Relaxed structures from a DFT study of Sc on Al's site in AlN (P63mc)

They can include metastable forms and reference structures, such as a clean host or a free molecule. Learned potentials proposed many of the starting structures, and made any amorphous part.

A periodic cell (Al31N32Sc), relaxed in r2SCAN:
64
Lattice="7.7677 2.6908 -4.9791 -1.5535 8.0724 -4.9791 7.7677 2.6908 4.9791" pbc="T T T"
N 4.658 9.873 -8.053
N 7.772 9.866 -8.049
Al 3.113 8.968 -7.461
Al 6.212 8.979 -7.464
N 4.667 6.274 -5.558
N 7.763 6.447 -5.614
N 3.138 8.963 -5.567
N 6.208 9.001 -5.569
N 9.334 8.992 -5.567
N 10.861 11.637 -5.567
Sc 7.766 4.485 -5.033
Al 3.111 7.172 -4.977
Al 6.198 7.22 -4.972
Al 9.331 7.214 -4.974
Al 4.664 9.871 -4.97
Al 7.771 9.862 -4.975
Al 10.875 9.866 -4.968
Al 12.399 12.528 -4.974
N 1.563 4.492 -3.08
N 4.656 4.484 -3.068
N 10.877 4.48 -3.069
N 3.11 7.173 -3.081
N 6.213 7.179 -3.068
N 9.314 7.174 -3.074
N 12.407 7.184 -3.082
N 7.77 9.849 -3.083
N 4.659 9.854 -3.08
N 10.875 9.866 -3.069
N 13.964 9.88 -3.082
N 7.765 4.485 -2.949
Al -0.004 3.629 -2.507
Al 3.103 3.585 -2.482
Al 6.2 3.583 -2.451
Al 9.331 3.581 -2.45
Al 1.562 6.28 -2.483
Al 4.66 6.279 -2.486
Al 7.764 6.291 -2.451
Al 10.865 6.275 -2.485
Al 3.109 8.96 -2.484
Al 6.214 8.973 -2.482
Al 9.325 8.964 -2.482
Al 12.427 8.97 -2.48
N 1.702 0.811 -0.636
N 3.1 3.584 -0.581
N 6.199 3.591 -0.553
N 9.322 3.586 -0.553
N 13.833 6.197 -0.635
N 4.656 6.281 -0.588
N 7.757 6.288 -0.553
N 10.844 6.267 -0.59
N 9.342 8.944 -0.587
N 6.213 8.976 -0.581
Al 3.151 1.784 0.007
Al 4.647 4.493 0.007
Al 7.761 4.487 0.02
Al 10.879 4.482 0.004
Al 6.2 7.182 0.006
Al 9.319 7.169 0.009
Al 12.38 7.166 0.008
Al 7.798 9.832 0.006
N 10.89 4.49 1.896
N 7.765 4.486 1.957
Al 6.176 3.57 2.471
Al 9.357 3.566 2.469

A periodic cell (Al31N32Sc, charge +2), relaxed in r2SCAN:
64
Lattice="7.7677 2.6908 -4.9791 -1.5535 8.0724 -4.9791 7.7677 2.6908 4.9791" pbc="T T T"
N 7.763 9.817 -8.072
N 4.637 9.768 -7.865
Al 6.229 8.931 -7.427
N 7.779 6.556 -5.667
N 6.239 8.991 -5.558
N 9.373 9.034 -5.579
Sc 7.912 4.566 -5.52
N 4.692 6.259 -5.539
N 3.128 8.939 -5.539
N 10.954 11.737 -5.536
Al 3.107 7.155 -4.966
Al 6.201 7.226 -4.966
Al 9.336 7.257 -4.972
Al 4.675 9.78 -5.019
Al 7.79 9.864 -5.011
Al 10.893 9.925 -4.949
Al 4.647 4.557 -4.754
Al 12.494 12.517 -4.76
N 6.398 3.699 -4.595
N 7.486 4.328 -3.305
N 1.558 4.501 -3.138
N 10.842 4.478 -3.061
N 9.29 7.12 -3.082
N 3.096 7.211 -3.074
N 6.167 7.2 -3.074
N 12.382 7.193 -3.117
N 7.774 9.825 -3.123
N 10.858 9.834 -3.06
N 4.656 9.861 -3.098
N 13.949 9.865 -3.121
N 4.553 4.523 -2.871
Al 9.308 3.512 -2.569
Al -0.008 3.731 -2.562
Al 7.687 6.289 -2.574
Al 3.029 3.563 -2.461
Al 1.58 6.286 -2.496
Al 10.875 6.271 -2.474
Al 9.316 8.926 -2.493
Al 3.112 8.989 -2.461
Al 6.207 8.995 -2.479
Al 12.422 8.959 -2.471
Al 6.052 3.499 -2.391
Al 4.617 6.335 -2.438
Al 10.839 11.595 -2.437
N 1.795 0.758 -0.682
N 7.774 6.255 -0.652
N 3.052 3.559 -0.571
N 9.323 3.613 -0.643
N 4.651 6.331 -0.57
N 10.974 6.298 -0.572
N 9.356 8.918 -0.609
N 6.221 9.003 -0.578
N 6.208 3.603 -0.4
Al 4.554 4.553 -0.061
Al 3.17 1.772 0.026
Al 7.841 4.524 -0.021
Al 10.923 4.508 -0.024
Al 6.21 7.191 -0.027
Al 9.364 7.158 -0.045
Al 7.824 9.805 -0.009
Al 6.183 3.596 1.8
N 10.902 4.484 1.864
N 7.801 4.503 2.028
Al 9.446 3.499 2.422

A periodic cell (Al31N32Sc, charge -2), relaxed in r2SCAN:
64
Lattice="7.7677 2.6908 -4.9791 -1.5535 8.0724 -4.9791 7.7677 2.6908 4.9791" pbc="T T T"
N 4.639 9.872 -8.031
N 7.772 9.858 -8.028
Al 3.08 8.988 -7.407
Al 6.196 8.986 -7.449
N 7.656 6.515 -5.699
N 4.622 6.299 -5.552
N 6.165 9.022 -5.56
N 9.339 8.898 -5.527
N 3.061 9.01 -5.515
N 10.89 11.603 -5.532
Sc 7.935 4.584 -4.989
Al 3.071 7.217 -4.952
Al 6.162 7.236 -4.98
Al 7.785 9.809 -4.985
Al 12.406 12.547 -4.958
Al 9.335 6.932 -4.904
Al 10.859 9.824 -4.949
Al 4.61 9.883 -4.949
N 1.563 4.484 -3.101
N 4.682 4.501 -3.103
N 3.11 7.16 -3.052
N 6.22 7.178 -3.067
N 12.417 7.195 -3.067
N 7.769 9.832 -3.107
N 4.671 9.852 -3.06
N 13.938 9.897 -3.104
N 10.931 4.46 -2.959
N 9.33 7.224 -2.975
N 10.865 9.886 -3.046
N 7.744 4.461 -2.855
Al 3.131 3.603 -2.515
Al 4.668 6.271 -2.482
Al 7.795 6.277 -2.454
Al 10.864 6.269 -2.467
Al 6.227 8.974 -2.477
Al 9.321 8.99 -2.452
Al 12.413 8.986 -2.468
Al 6.189 3.583 -2.432
Al 9.342 3.598 -2.44
Al 1.563 6.247 -2.435
Al 3.136 8.945 -2.445
N 1.704 0.696 -0.721
N 3.244 3.669 -0.681
N 13.849 6.198 -0.621
N 4.673 6.296 -0.585
N 10.861 6.266 -0.57
N 9.34 8.943 -0.556
N 6.211 8.964 -0.576
N 6.218 3.595 -0.53
N 9.343 3.556 -0.533
N 7.761 6.287 -0.542
Al 4.689 4.516 0.012
Al 7.78 4.474 0.009
Al 10.903 4.468 -0.011
Al 6.202 7.186 0.001
Al 9.331 7.167 -0.002
Al 12.415 7.174 -0.009
Al 7.792 9.814 0.017
Al 2.899 1.937 0.084
N 7.768 4.491 1.936
N 10.886 4.497 1.875
Al 9.355 3.551 2.442
Al 7.744 6.332 2.445
Al 6.192 3.575 2.507

A periodic cell (Al31N32Sc, charge -2, atomic moments summing to 1 μB), relaxed in r2SCAN:
64
Lattice="7.7677 2.6908 -4.9791 -1.5535 8.0724 -4.9791 7.7677 2.6908 4.9791" pbc="T T T"
N 7.772 9.844 -8.011
N 4.662 9.86 -8.038
Al 3.108 8.975 -7.43
Al 6.209 8.96 -7.436
N 7.65 6.608 -5.626
N 10.886 11.619 -5.554
N 4.628 6.289 -5.538
N 3.094 8.994 -5.534
N 6.163 9.041 -5.547
N 9.343 8.953 -5.531
Sc 7.957 4.596 -5.155
Al 4.636 4.472 -4.959
Al 9.317 7.078 -4.95
Al 3.072 7.194 -4.962
Al 7.772 9.845 -4.966
Al 4.622 9.899 -4.954
Al 12.415 12.55 -4.959
Al 6.135 7.263 -4.939
Al 10.873 9.849 -4.946
N 1.568 4.514 -3.106
N 4.633 4.476 -3.064
N 3.101 7.17 -3.061
N 12.409 7.195 -3.059
N 4.652 9.851 -3.063
N 7.764 9.873 -3.082
N 13.981 9.864 -3.077
N 10.896 4.474 -3.022
N 6.193 7.189 -3.04
N 9.316 7.201 -3.03
N 10.881 9.871 -3.046
N 7.753 4.476 -2.933
Al 0.056 3.593 -2.459
Al 6.2 3.59 -2.473
Al 9.317 3.594 -2.467
Al 4.65 6.265 -2.472
Al 7.77 6.271 -2.475
Al 10.859 6.276 -2.48
Al 3.112 8.953 -2.465
Al 6.222 8.989 -2.465
Al 9.313 8.984 -2.469
Al 12.438 8.977 -2.457
Al 3.054 3.551 -2.448
Al 1.561 6.263 -2.442
N 1.773 0.639 -0.647
N 3.2 3.648 -0.582
N 6.201 3.599 -0.565
N 9.335 3.573 -0.557
N 13.848 6.204 -0.614
N 4.667 6.294 -0.574
N 7.761 6.279 -0.558
N 10.859 6.257 -0.587
N 9.35 8.91 -0.578
N 6.212 8.954 -0.565
Al 3.014 1.849 0.03
Al 4.687 4.518 0.027
Al 7.764 4.471 0.004
Al 10.897 4.468 -0.007
Al 9.331 7.148 0.003
Al 6.211 7.172 0.021
Al 7.804 9.764 0.045
N 7.716 4.455 1.918
N 10.921 4.476 1.866
Al 6.167 3.566 2.507
Al 9.358 3.634 2.514

A periodic cell (Al31N32Sc, charge -4), relaxed in r2SCAN:
64
Lattice="7.7677 2.6908 -4.9791 -1.5535 8.0724 -4.9791 7.7677 2.6908 4.9791" pbc="T T T"
N 4.614 9.838 -7.954
N 7.82 9.72 -7.833
Al 3.034 8.98 -7.392
Al 6.199 8.966 -7.418
N 7.736 6.456 -5.638
N 4.626 6.298 -5.53
N 9.413 8.909 -5.501
N 3.046 8.982 -5.486
N 6.149 8.973 -5.543
N 10.984 11.622 -5.493
Al 7.793 9.815 -5.102
Sc 7.961 4.355 -5.032
Al 4.633 4.487 -4.961
Al 6.201 7.193 -4.966
Al 9.327 7.07 -4.901
Al 3.052 7.204 -4.925
Al -0.126 7.381 -4.852
Al 4.607 9.851 -4.943
Al 10.901 9.858 -4.911
Al 12.563 12.627 -4.887
N 7.767 9.79 -3.222
N 1.583 4.458 -3.059
N 4.651 4.482 -3.064
N 6.211 7.179 -3.073
N 12.394 7.219 -3.069
N 4.701 9.857 -3.068
N 13.931 9.874 -3.066
N 3.135 7.161 -3.023
N 9.32 7.215 -2.991
N 10.85 9.875 -3.01
N 11.036 4.519 -2.851
Al 9.295 3.609 -2.722
N 7.664 4.551 -2.599
Al 3.11 3.542 -2.482
Al 4.688 6.264 -2.459
Al 6.252 8.982 -2.491
Al 6.179 3.561 -2.42
Al 1.609 6.215 -2.397
Al 7.767 6.329 -2.411
Al 10.876 6.296 -2.433
Al 3.2 8.959 -2.39
Al 9.27 9.018 -2.415
Al 12.402 8.986 -2.445
N 1.769 0.771 -1.076
N 13.797 6.226 -0.672
N 3.138 3.579 -0.601
N 9.368 3.563 -0.57
N 4.679 6.26 -0.559
N 10.834 6.335 -0.56
N 6.235 8.917 -0.621
N 6.141 3.548 -0.517
N 7.767 6.358 -0.513
N 9.276 9.012 -0.509
Al 7.76 4.488 -0.213
Al 10.938 4.49 -0.117
Al 4.632 4.47 0.029
Al 6.208 7.194 0.027
Al 9.305 7.229 0.044
Al 2.88 1.766 0.128
N 7.719 4.513 1.797
N 10.935 4.519 1.764
Al 9.337 3.574 2.158
Al 6.192 3.591 2.453
Al 7.756 6.294 2.46

A periodic cell (Al31N32Sc, charge -4, atomic moments summing to 1 μB), relaxed in r2SCAN:
64
Lattice="7.7677 2.6908 -4.9791 -1.5535 8.0724 -4.9791 7.7677 2.6908 4.9791" pbc="T T T"
N 4.623 9.844 -7.979
N 7.79 9.685 -7.823
Al 6.181 8.942 -7.41
Al 3.041 8.986 -7.409
N 7.7 6.449 -5.648
N 4.61 6.306 -5.528
N 9.402 8.896 -5.502
N 3.052 8.986 -5.503
N 6.135 8.975 -5.533
N 10.979 11.626 -5.502
Al 7.787 9.805 -5.098
Al 4.632 4.497 -4.964
Al 6.187 7.193 -4.964
Sc 8.011 4.345 -4.881
Al 9.313 7.034 -4.916
Al 3.041 7.213 -4.922
Al 4.604 9.859 -4.937
Al 10.893 9.855 -4.921
Al 12.547 12.634 -4.916
Al -0.042 7.398 -4.848
N 7.766 9.8 -3.218
N 1.576 4.449 -3.06
N 4.656 4.486 -3.063
N 6.21 7.178 -3.063
N 12.4 7.228 -3.075
N 4.702 9.865 -3.061
N 13.922 9.863 -3.075
N 3.122 7.167 -3.022
N 9.321 7.218 -2.999
N 10.849 9.88 -3.02
N 11.041 4.555 -2.844
Al 9.372 3.557 -2.673
N 7.705 4.52 -2.654
Al 3.111 3.54 -2.479
Al 4.679 6.267 -2.461
Al 6.255 8.99 -2.48
Al 6.184 3.563 -2.421
Al 1.594 6.204 -2.398
Al 7.773 6.316 -2.42
Al 10.882 6.32 -2.43
Al 3.191 8.972 -2.398
Al 9.273 9.018 -2.431
Al 12.397 8.987 -2.446
N 1.716 0.802 -1.079
N 13.801 6.251 -0.669
N 3.146 3.567 -0.6
N 9.372 3.558 -0.578
N 4.676 6.269 -0.568
N 10.83 6.342 -0.554
N 6.251 8.944 -0.601
N 6.15 3.556 -0.531
N 7.763 6.349 -0.531
N 9.279 9.006 -0.524
Al 7.764 4.486 -0.187
Al 10.937 4.497 -0.119
Al 4.633 4.475 0.023
Al 6.208 7.203 0.023
Al 9.299 7.226 0.043
Al 2.892 1.717 0.131
N 7.712 4.516 1.766
N 10.931 4.518 1.762
Al 9.322 3.586 2.157
Al 6.198 3.607 2.469
Al 7.743 6.282 2.469

A periodic cell (Al31N32Sc, charge -3, atomic moments summing to 0.5 μB), relaxed in r2SCAN:
64
Lattice="7.7677 2.6908 -4.9791 -1.5535 8.0724 -4.9791 7.7677 2.6908 4.9791" pbc="T T T"
N 4.635 9.856 -7.994
N 7.797 9.729 -7.877
Al 3.055 8.984 -7.413
Al 6.196 8.956 -7.421
N 7.744 6.441 -5.614
N 4.64 6.29 -5.529
N 9.39 8.93 -5.52
N 3.068 8.98 -5.506
N 6.153 8.975 -5.545
N 10.943 11.62 -5.519
Al 7.779 9.826 -5.081
Sc 7.977 4.363 -4.984
Al 4.637 4.483 -4.951
Al 6.204 7.196 -4.952
Al 9.327 7.12 -4.923
Al 3.071 7.195 -4.939
Al -0.042 7.348 -4.873
Al 4.618 9.858 -4.938
Al 10.89 9.857 -4.922
Al 12.48 12.579 -4.922
N 7.766 9.797 -3.203
N 1.577 4.46 -3.059
N 4.644 4.486 -3.052
N 6.205 7.189 -3.053
N 12.406 7.211 -3.059
N 4.692 9.858 -3.059
N 13.939 9.867 -3.059
N 3.123 7.165 -3.038
N 9.317 7.202 -3.016
N 10.858 9.875 -3.022
N 11.008 4.526 -2.896
Al 9.31 3.593 -2.679
N 7.669 4.541 -2.706
Al 3.105 3.548 -2.473
Al 4.675 6.27 -2.457
Al 6.246 8.991 -2.474
Al 6.174 3.575 -2.416
Al 1.593 6.227 -2.42
Al 7.759 6.319 -2.416
Al 10.877 6.3 -2.442
Al 3.171 8.96 -2.419
Al 9.282 9.006 -2.434
Al 12.408 8.98 -2.446
N 1.766 0.773 -1.04
N 3.123 3.574 -0.581
N 9.347 3.572 -0.574
N 13.828 6.217 -0.634
N 4.673 6.271 -0.558
N 10.839 6.327 -0.565
N 6.233 8.96 -0.582
N 6.154 3.561 -0.522
N 7.761 6.344 -0.523
N 9.291 8.997 -0.528
Al 7.755 4.491 -0.135
Al 10.915 4.494 -0.101
Al 4.634 4.475 0.035
Al 6.208 7.201 0.035
Al 9.307 7.215 0.041
Al 2.936 1.742 0.107
N 7.725 4.508 1.83
N 10.933 4.519 1.777
Al 9.345 3.573 2.189
Al 6.194 3.586 2.478
Al 7.758 6.296 2.478

A periodic cell (Al31N32Sc, charge -3, atomic moments summing to 1.5 μB), relaxed in r2SCAN:
64
Lattice="7.7677 2.6908 -4.9791 -1.5535 8.0724 -4.9791 7.7677 2.6908 4.9791" pbc="T T T"
N 4.629 9.854 -7.986
N 7.801 9.774 -7.943
Al 3.066 8.981 -7.413
Al 6.2 8.967 -7.435
N 7.705 6.455 -5.658
N 6.174 8.993 -5.55
N 4.616 6.304 -5.544
N 9.374 8.922 -5.52
N 3.088 8.989 -5.513
N 10.941 11.638 -5.521
Al 6.194 7.195 -4.984
Al 7.79 9.821 -5.028
Sc 7.966 4.37 -4.854
Al 9.301 7.049 -4.929
Al 3.057 7.203 -4.944
Al -0.077 7.261 -4.907
Al 4.632 9.866 -4.947
Al 10.883 9.861 -4.939
Al 12.527 12.637 -4.928
N 7.762 9.824 -3.154
N 1.568 4.466 -3.07
N 4.654 4.489 -3.079
N 6.207 7.178 -3.079
N 12.397 7.213 -3.083
N 4.684 9.863 -3.069
N 13.933 9.874 -3.083
N 10.97 4.5 -2.964
N 3.115 7.17 -3.042
N 9.315 7.209 -3.007
N 10.851 9.879 -3.035
N 7.697 4.525 -2.688
Al 3.111 3.571 -2.493
Al 9.323 3.586 -2.55
Al 4.672 6.271 -2.478
Al 10.869 6.29 -2.455
Al 6.229 8.973 -2.493
Al 12.401 8.984 -2.459
Al 6.178 3.574 -2.417
Al 1.583 6.23 -2.424
Al 7.761 6.315 -2.416
Al 3.163 8.967 -2.424
Al 9.29 8.998 -2.434
N 1.808 0.749 -0.879
N 13.797 6.244 -0.679
N 3.154 3.605 -0.62
N 9.371 3.558 -0.574
N 4.665 6.275 -0.581
N 10.833 6.301 -0.571
N 6.221 8.919 -0.621
N 6.167 3.572 -0.52
N 7.757 6.326 -0.52
N 9.294 8.974 -0.534
Al 7.775 4.48 -0.108
Al 4.643 4.493 0.017
Al 10.924 4.487 -0.049
Al 6.197 7.185 0.016
Al 9.306 7.2 0.032
Al 12.401 7.182 -0.004
Al 2.994 1.817 0.072
N 7.756 4.491 1.84
N 10.908 4.51 1.825
Al 9.347 3.572 2.333
Al 6.195 3.601 2.475
Al 7.746 6.288 2.474

A periodic cell (Al31N32Sc, charge -1, atomic moments summing to 0.5 μB), relaxed in r2SCAN:
64
Lattice="7.7677 2.6908 -4.9791 -1.5535 8.0724 -4.9791 7.7677 2.6908 4.9791" pbc="T T T"
N 4.643 9.87 -8.043
N 7.77 9.862 -8.041
Al 6.199 8.983 -7.461
Al 3.094 8.978 -7.435
N 7.705 6.509 -5.677
N 4.641 6.288 -5.558
N 6.178 9.016 -5.568
N 10.873 11.623 -5.552
N 9.335 8.941 -5.547
N 3.09 8.992 -5.537
Sc 7.891 4.559 -5.013
Al 3.088 7.194 -4.968
Al 6.175 7.231 -4.981
Al 7.774 9.834 -4.984
Al 10.863 9.847 -4.96
Al 4.633 9.88 -4.958
Al 12.402 12.546 -4.967
Al 9.318 7.091 -4.943
N 1.562 4.49 -3.094
N 4.66 4.491 -3.082
N 3.105 7.169 -3.069
N 6.214 7.175 -3.072
N 12.411 7.189 -3.075
N 7.766 9.834 -3.101
N 4.661 9.856 -3.068
N 10.867 9.877 -3.059
N 13.945 9.89 -3.101
N 10.898 4.472 -3.023
N 9.321 7.192 -3.03
N 7.747 4.468 -2.885
Al 3.111 3.592 -2.496
Al 1.559 6.264 -2.462
Al 4.66 6.275 -2.489
Al 7.776 6.277 -2.453
Al 10.866 6.273 -2.476
Al 3.117 8.955 -2.466
Al 6.216 8.971 -2.483
Al 9.321 8.972 -2.472
Al 12.418 8.977 -2.477
Al 6.191 3.582 -2.444
Al 9.329 3.591 -2.445
N 1.719 0.737 -0.696
N 3.154 3.617 -0.623
N 13.852 6.207 -0.617
N 4.657 6.287 -0.591
N 10.853 6.267 -0.583
N 9.341 8.938 -0.578
N 6.208 8.97 -0.583
N 6.197 3.593 -0.541
N 9.331 3.57 -0.542
N 7.756 6.288 -0.546
Al 3.034 1.838 0.04
Al 4.657 4.503 0.008
Al 7.764 4.479 0.011
Al 10.888 4.477 -0.003
Al 6.195 7.184 -0.002
Al 9.325 7.165 0.003
Al 12.403 7.17 0
Al 7.794 9.817 0.007
N 7.767 4.488 1.948
N 10.888 4.495 1.882
Al 9.357 3.553 2.444
Al 7.749 6.331 2.447
Al 6.184 3.575 2.498

A periodic cell (Al77N78Sc), relaxed in r2SCAN:
156
Lattice="10.8748 2.6908 4.9791 6.2141 5.3816 -9.9581 -1.5535 8.0724 9.9581" pbc="T T T"
Al 7.781 6.273 -7.429
N 10.87 6.275 -5.555
N 4.649 6.272 -5.54
N 7.776 6.274 -5.536
Al 4.659 4.482 -4.962
Al 7.768 4.484 -4.958
Al 6.212 7.178 -4.981
Al 9.324 7.176 -4.959
Al 12.42 7.172 -4.968
N 4.664 4.484 -3.065
N 7.769 4.482 -3.059
N 6.214 7.178 -3.076
N 9.325 7.175 -3.06
N 12.426 7.174 -3.065
N 15.533 7.173 -3.068
N 7.771 9.862 -3.068
N 10.871 9.868 -3.069
N 13.977 9.866 -3.07
Al 3.11 3.588 -2.482
Al 6.215 3.586 -2.478
Al 4.663 6.28 -2.483
Al 7.765 6.281 -2.484
Al 10.876 6.275 -2.469
Al 13.981 6.276 -2.479
Al 6.215 8.969 -2.482
Al 9.323 8.969 -2.476
Al 12.423 8.97 -2.479
Al 15.521 8.962 -2.454
N 3.106 3.587 -0.579
N 6.215 3.586 -0.58
N 4.664 6.28 -0.582
N 7.766 6.281 -0.586
N 10.878 6.271 -0.565
N 13.984 6.278 -0.583
N 6.216 8.969 -0.58
N 9.327 8.963 -0.58
N 12.428 8.971 -0.581
N 7.792 11.632 -0.58
N 4.664 11.667 -0.578
N 10.882 11.654 -0.579
N 13.984 11.66 -0.579
Al 3.158 1.786 0.011
Al 1.57 4.53 0.009
Al 4.663 4.486 0.007
Al 7.762 4.49 0.002
Al 10.878 4.483 0.04
Al 3.119 7.19 0.011
Al 6.215 7.176 0.009
Al 9.319 7.175 0.002
Al 12.436 7.179 0.004
Al 4.665 9.87 0.011
Al 7.776 9.853 0.011
Al 10.875 9.862 0.012
Al 13.978 9.868 0.017
Al 6.249 12.524 0.011
Al 9.332 12.553 0.01
Al 12.431 12.555 0.011
N 3.112 1.794 1.913
N 1.553 4.49 1.909
N 4.654 4.489 1.906
N 7.751 4.491 1.895
N 3.111 7.18 1.91
N 6.212 7.178 1.91
N 9.309 7.185 1.895
N 12.443 7.188 1.897
N 4.662 9.869 1.91
N 7.764 9.868 1.909
N 10.874 9.864 1.912
N 13.985 9.873 1.913
N 6.217 12.557 1.912
N 9.321 12.557 1.911
N 12.427 12.551 1.91
N 15.534 12.559 1.916
N 0 1.795 2.023
N 10.877 4.484 1.969
Al 3.104 3.589 2.5
Al 6.204 3.589 2.5
Al 9.282 3.565 2.475
Al 1.558 6.284 2.499
Al 4.66 6.28 2.501
Al 7.765 6.28 2.495
Al 10.877 6.324 2.475
Al 3.11 8.971 2.499
Al 6.214 8.971 2.501
Al 9.316 8.976 2.501
Al 12.434 8.978 2.502
Al 4.662 11.662 2.501
Al 7.769 11.66 2.504
Al 10.873 11.658 2.502
Al 13.983 11.663 2.505
Al 9.325 14.35 2.505
Al 12.427 14.341 2.504
N 9.175 3.505 4.348
N 10.875 6.446 4.348
N -0.003 3.603 4.417
N 3.095 3.586 4.4
N 6.174 3.584 4.399
N 1.558 6.28 4.397
N 4.657 6.281 4.4
N 7.766 6.278 4.398
N 3.11 8.971 4.396
N 6.213 8.971 4.401
N 9.304 9.001 4.4
N 12.444 9.004 4.401
N 4.661 11.663 4.402
N 7.763 11.667 4.403
N 10.868 11.659 4.401
N 13.986 11.67 4.404
N 12.407 14.321 4.403
Sc 10.877 4.483 4.925
Al 1.552 4.489 4.995
Al 4.641 4.488 4.991
Al 7.719 4.476 4.987
Al 3.107 7.18 4.99
Al 6.21 7.177 4.989
Al 9.303 7.218 4.986
Al 1.561 9.868 4.983
Al 4.661 9.868 4.988
Al 7.758 9.881 4.994
Al 10.872 9.871 4.99
Al 12.42 12.542 4.995
Al 9.318 12.557 4.994
Al 13.952 15.212 4.989
N 0.006 7.158 6.876
N 3.109 7.177 6.89
N 6.214 7.176 6.888
N 9.318 7.178 6.887
N 1.572 9.872 6.875
N 4.668 9.868 6.885
N 7.768 9.871 6.895
N 10.875 9.867 6.893
N 9.321 12.556 6.896
N 12.425 12.553 6.896
Al 1.561 6.27 7.481
Al 4.662 6.278 7.481
Al 7.767 6.279 7.479
Al 10.873 6.295 7.504
Al 0.043 8.946 7.455
Al 3.12 8.971 7.48
Al 6.217 8.969 7.479
Al 9.32 8.97 7.479
Al 7.77 11.663 7.491
Al 10.872 11.659 7.488
N 0.149 8.888 9.328
N 3.148 8.966 9.379
N 6.225 8.966 9.376
N 9.324 8.969 9.374
N 7.773 11.662 9.395
N 10.873 11.66 9.393
Al 9.318 7.179 9.976
Al 4.682 9.867 9.973
Al 7.773 9.859 9.964
Al 10.878 9.858 9.963
N 7.766 9.849 11.856
N 4.665 9.867 11.873
Al 9.324 8.97 12.457

A periodic cell (Al77N78Sc, charge -1, atomic moments summing to 0.5 μB), relaxed in r2SCAN:
156
Lattice="10.8748 2.6908 4.9791 6.2141 5.3816 -9.9581 -1.5535 8.0724 9.9581" pbc="T T T"
Al 7.778 6.291 -7.429
N 4.635 6.269 -5.531
N 7.779 6.272 -5.526
N 10.881 6.269 -5.542
Al 4.659 4.482 -4.97
Al 7.765 4.487 -4.959
Al 6.207 7.179 -4.995
Al 9.328 7.175 -4.964
Al 12.429 7.174 -4.968
N 4.676 4.487 -3.082
N 7.772 4.48 -3.062
N 6.214 7.177 -3.083
N 9.329 7.176 -3.061
N 12.427 7.178 -3.064
N 15.531 7.169 -3.065
N 7.77 9.864 -3.068
N 10.869 9.876 -3.065
N 13.969 9.868 -3.065
Al 3.118 3.593 -2.495
Al 6.215 3.588 -2.474
Al 4.664 6.278 -2.486
Al 7.764 6.28 -2.494
Al 10.878 6.273 -2.478
Al 13.982 6.276 -2.486
Al 6.213 8.967 -2.488
Al 9.321 8.972 -2.481
Al 12.421 8.976 -2.479
Al 15.514 8.962 -2.451
N 3.161 3.618 -0.622
N 6.229 3.588 -0.578
N 4.671 6.287 -0.584
N 7.766 6.28 -0.596
N 10.877 6.271 -0.576
N 13.983 6.277 -0.593
N 6.217 8.965 -0.583
N 9.327 8.963 -0.586
N 12.421 8.973 -0.584
N 7.796 11.619 -0.577
N 4.659 11.652 -0.579
N 10.874 11.661 -0.57
N 13.978 11.659 -0.573
Al 3.054 1.835 0.042
Al 1.56 4.412 0.039
Al 4.675 4.492 0.001
Al 7.769 4.49 0.005
Al 10.878 4.482 0.035
Al 3.109 7.167 0.009
Al 6.216 7.175 0.007
Al 9.316 7.176 -0.012
Al 12.435 7.179 -0.005
Al 7.776 9.849 0.011
Al 4.661 9.863 0.006
Al 10.871 9.864 0.016
Al 13.97 9.864 0.022
Al 6.246 12.513 0
Al 9.316 12.573 0.013
Al 12.425 12.559 0.016
N 4.657 4.49 1.907
N 7.757 4.493 1.897
N 3.114 7.183 1.909
N 6.209 7.18 1.909
N 9.292 7.192 1.87
N 12.444 7.184 1.877
N 4.661 9.869 1.906
N 7.76 9.869 1.91
N 10.874 9.857 1.918
N 13.976 9.865 1.92
N 6.216 12.562 1.908
N 9.324 12.553 1.918
N 12.426 12.551 1.915
N 15.527 12.553 1.919
N 3.133 1.79 1.96
N 1.558 4.509 1.955
N 10.877 4.485 1.952
N -0.021 1.786 2.086
Al 3.101 3.588 2.509
Al 6.208 3.592 2.506
Al 9.292 3.573 2.506
Al 1.56 6.29 2.503
Al 4.657 6.281 2.503
Al 7.765 6.281 2.496
Al 10.864 6.331 2.453
Al 3.111 8.971 2.496
Al 6.209 8.972 2.503
Al 9.311 8.972 2.505
Al 12.43 8.956 2.525
Al 4.663 11.666 2.493
Al 7.765 11.665 2.502
Al 10.873 11.652 2.505
Al 13.977 11.655 2.51
Al 9.335 14.348 2.513
Al 12.431 14.345 2.51
N 10.824 6.497 4.287
N 9.188 3.512 4.365
N -0.007 3.611 4.429
N 3.099 3.589 4.413
N 6.175 3.589 4.405
N 1.56 6.291 4.403
N 4.652 6.285 4.405
N 7.75 6.282 4.397
N 3.109 8.974 4.391
N 6.206 8.974 4.404
N 9.29 9.011 4.403
N 12.444 8.957 4.421
N 10.871 11.645 4.404
N 4.662 11.663 4.396
N 7.76 11.67 4.403
N 13.983 11.656 4.407
N 12.413 14.318 4.408
Sc 10.987 4.548 4.949
Al 1.551 4.495 4.992
Al 4.642 4.491 4.995
Al 7.739 4.474 4.989
Al 3.103 7.188 4.997
Al 6.206 7.178 4.993
Al 9.292 7.22 4.978
Al 10.881 9.846 4.99
Al 1.558 9.87 4.975
Al 4.653 9.872 4.992
Al 7.751 9.885 4.995
Al 9.322 12.549 4.993
Al 12.421 12.537 4.994
Al 13.961 15.231 4.989
N 0.001 7.143 6.855
N 3.105 7.186 6.899
N 6.21 7.179 6.894
N 9.317 7.176 6.886
N 1.57 9.875 6.856
N 4.66 9.868 6.89
N 7.76 9.871 6.895
N 10.87 9.866 6.895
N 9.32 12.552 6.893
N 12.424 12.55 6.894
Al 0.041 8.934 7.434
Al 1.555 6.273 7.484
Al 4.656 6.285 7.49
Al 7.768 6.277 7.481
Al 10.884 6.287 7.508
Al 3.101 8.982 7.506
Al 6.209 8.971 7.486
Al 9.316 8.965 7.475
Al 7.769 11.661 7.491
Al 10.87 11.656 7.482
N 0.169 8.82 9.268
N 3.113 8.991 9.402
N 6.217 8.97 9.383
N 9.316 8.967 9.37
N 7.775 11.663 9.391
N 10.871 11.659 9.384
Al 9.314 7.179 9.979
Al 4.662 9.87 9.98
Al 7.77 9.863 9.969
Al 10.873 9.855 9.953
N 4.673 9.87 11.881
N 7.768 9.854 11.86
Al 9.322 8.968 12.458
